Crystal record: Sn4Ge2S3Te3 (P3m1)

The starting structure is that of Sn2GeTe3 (P-3m1), with 1/2 of the Te replaced by S in one ordered arrangement.

r2SCAN: meta-GGA DFT (VASP), gave the structure
HSE06: hybrid DFT (VASP), at the r2SCAN geometry
PBEsol: plane-wave DFT (VASP), relaxed for itself
PET-OMat-S: machine-learned potential, relaxed for itself

Computing times, on virtual CPUs of a shared Intel Xeon server
Method | k-points | One run
r2SCAN (VASP) | 9×9×2 | not given
r2SCAN (GPAW) | 9×9×2 | 12 min on 8 CPUs
PBEsol (VASP) | 9×9×2 | not given
TPSS (VASP) | 9×9×2 | not given
mBEEF (VASP) | 9×9×2 | not given
PBEsol0 (VASP) | 5×5×1 | not given
HSE06 (VASP) | 8×8×2 | not given
PET-OMat-S | n/a | under 1 s on 1 CPU
One run is the wall time to compute the 12-atom cell from scratch, at fixed geometry with those k-points, plus any analysis of its bands, orbitals and charges, which differs between methods. HSE06 (VASP) takes its exact exchange from every second k-point along each axis.

A machine-learned potential finds that this structure, once disturbed, distorts and gains at least 19 meV per atom. Spin-orbit coupling is left out of the properties listed below, though the crystal holds Te. The formation energy's elemental references include the S8 molecule.

The crystal is trigonal, P3m1 (No. 156), with a = 4.192 Å, c = 21.416 Å. Its sites are S 1b (1/3, 2/3, 0.1636), 1c (2/3, 1/3, 0.3033), 1a (0, 0, 0.0049); Ge 1a (0, 0, 0.2502), 1a (0, 0, 0.7654); Sn 1b (1/3, 2/3, 0.3964), 1c (2/3, 1/3, 0.1016), 1b (1/3, 2/3, 0.9428), 1c (2/3, 1/3, 0.5875); Te 1b (1/3, 2/3, 0.6700), 1c (2/3, 1/3, 0.8353), 1a (0, 0, 0.4791).

At 0 K, PET-OMat-S finds it unstable, with imaginary vibration at the zone centre (down to 48i cm⁻¹).

Property | r2SCAN | HSE06 | PBEsol | PET-OMat-S
Band gap (eV) | 0.02 | 0.11 | 0.00 | n/a
Formation energy (eV/atom) | −0.214 | n/a | −0.278 | −0.260
Volume per atom (Å³) | 27.16 | n/a | 25.42 | 27.42

The hybrid PBEsol0 in the program VASP disagrees on the band gap, giving 0.62 eV.